Orthorhombic CsMnTlO3 from first principles

The starting structure is that of CsNaTiO3 (Cmcm), with Ti replaced by Mn, and Na replaced by Tl.

Method
VASP relaxed the atoms and the lattice in PBE+U, with PBE PAW potentials (O, Mn_pv, Cs_sv, Tl_d), a 520 eV cutoff, Gaussian smearing of 0.05 eV, U = 3.9 eV on Mn d and 4×3×2 k-points along the computed cell's own vectors. r2SCAN was run once at that geometry, with no U, from the same starting spins. The spins are collinear and spin–orbit coupling is left out, so no moment has an orbital part. An atom's moment is the part within a sphere round it, so the atoms' moments needn't add up to the cell's. In a test, such moments on V to Ni lay typically 0.2 to 0.4 μB from measured ordered moments. In a test, a search of spin orders like the one below ended with antiparallel spins for three in four known antiferromagnets, and with parallel ones for seven in eight ferromagnets.

Computing times, on virtual CPUs of a shared Intel Xeon server
Method | k-points | Work | Runs | Total CPU time
PBE+U (VASP) | 4×3×2 | 1 cell of 24 atoms, relaxed | 9 | 5.7 h
r2SCAN (VASP) | 4×3×2 | 1 cell of 24 atoms, fixed geometry | 1 | 82 min
A total includes any relaxation, mostly from another method's geometry, and further runs for band edges, spin states, other properties or references, whose cells and meshes can differ.

The atoms moved far, or the cell changed much in shape, as it relaxed. So its bonds may not be those of the starting structure. The PBE+U formation energy is against the pure elements, each relaxed by the same method but with no U on Mn. It includes the fitted corrections of Wang et al. (2021) that the Materials Project uses: −0.687 eV for each O and −1.668 eV for each Mn. In a test on known compounds, such values lay typically 0.05 eV per atom from measured enthalpies, and over 0.18 in one case of ten. It doesn't show whether the crystal is stable against other compounds.

Structure
The crystal is orthorhombic (Cmcm). Its 24-atom cell in JSON:
{"lattice_angstrom": [[0.0, 0.0, 5.5072], [2.9805, -7.4618, 0.0], [8.9414, 7.4618, 0.0]], "species": ["O", "O", "O", "O", "O", "O", "O", "O", "O", "O", "O", "O", "Mn", "Mn", "Mn", "Mn", "Cs", "Cs", "Cs", "Cs", "Tl", "Tl", "Tl", "Tl"], "fractional": [[0.75, 0.7727, 0.0758], [0.5, 0.1057, 0.1057], [0.0, 0.3943, 0.3943], [0.0, 0.1057, 0.1057], [0.5, 0.3943, 0.3943], [0.25, 0.7273, 0.4242], [0.75, 0.2727, 0.5758], [0.5, 0.6057, 0.6057], [0.0, 0.8943, 0.8943], [0.0, 0.6057, 0.6057], [0.5, 0.8943, 0.8943], [0.25, 0.2273, 0.9242], [0.75, 0.9504, 0.0165], [0.25, 0.5496, 0.4835], [0.75, 0.4504, 0.5165], [0.25, 0.0496, 0.9835], [0.25, 0.6429, 0.119], [0.75, 0.8571, 0.381], [0.25, 0.1429, 0.619], [0.75, 0.3571, 0.881], [0.75, 0.3807, 0.2064], [0.25, 0.1193, 0.2936], [0.75, 0.8807, 0.7064], [0.25, 0.6193, 0.7936]]}

Spin moments in μB, in the same order of atoms:
PBE+U: −0.01 0.00 0.00 0.00 0.00 −0.01 0.01 0.00 0.00 0.00 0.00 0.01 2.99 2.99 −2.99 −2.99 0.00 0.00 0.00 0.00 0.00 0.00 0.00 0.00
r2SCAN: 0.08 0.00 0.00 0.00 0.00 0.08 −0.08 0.00 0.00 0.00 0.00 −0.08 2.72 2.72 −2.72 −2.72 0.00 0.00 0.00 0.00 0.00 0.00 0.00 0.00

Results
Net spin moment of the 24-atom cell: PBE+U gives 0.00 μB, r2SCAN gives 0.00 μB
Formation energy: PBE+U gives −1.524 eV/atom
Volume: PBE+U gives 20.41 Å³ per atom

In PBE+U the state given has antiparallel spins that cancel, and a gap at the computed k-points. Its spins started with sizes of 5 μB on Mn. The cell was doubled to hold this order. The crystal was first relaxed from a start with parallel spins, and two other patterns of signs were then tried at that geometry. The lower lay 2 meV per atom of Mn below the first state, so it was relaxed in its turn and is the one given. The first had parallel spins, with a net moment of 12.00 μB for this cell. So small a difference leaves the true order open. The relaxation kept the symmetry of the atoms and their starting spins. Any distortions of under 0.02 Å were then averaged out.